Relaxed structures: Sr2VO4

In Sr2VO4, every Sr atom was replaced by Ca or Pb. Each began in the structure of Sr2VO4, and the atoms and the lattice relaxed within its symmetry.

Ca2VO4 (I4/mmm), spin-polarized, unstable to distortion according to a learned potential, relaxed in r2SCAN (VASP):
{"group": "I4/mmm", "cell": {"a": 3.715, "c": 12.077}, "sites": [["Ca", "4e", 0, 0, 0.3519], ["O", "4c", 0, 0.5, 0], ["O", "4e", 0, 0, 0.1646], ["V", "2a", 0, 0, 0]]}

Pb2VO4 (I4/mmm), spin-polarized, unstable to distortion according to a learned potential, relaxed in r2SCAN (VASP):
{"group": "I4/mmm", "cell": {"a": 3.806, "c": 13.102}, "sites": [["O", "4c", 0, 0.5, 0], ["O", "4e", 0, 0, 0.1538], ["Pb", "4e", 0, 0, 0.3493], ["V", "2a", 0, 0, 0]]}

Ca2VO4 (I4/mmm), held on the lattice of Sr2VO4, spin-polarized, relaxed in r2SCAN (VASP):
{"group": "I4/mmm", "cell": {"a": 3.799, "c": 12.732}, "sites": [["Ca", "4e", 0, 0, 0.3515], ["O", "4c", 0, 0.5, 0], ["O", "4e", 0, 0, 0.1612], ["V", "2a", 0, 0, 0]]}

Ca2VO4 (I4/mmm), held on the lattice of Sr2VO4, spin-polarized, relaxed in PBEsol (Quantum ESPRESSO):
{"group": "I4/mmm", "cell": {"a": 3.779, "c": 12.568}, "sites": [["Ca", "4e", 0, 0, 0.352], ["O", "4c", 0, 0.5, 0], ["O", "4e", 0, 0, 0.1618], ["V", "2a", 0, 0, 0]]}
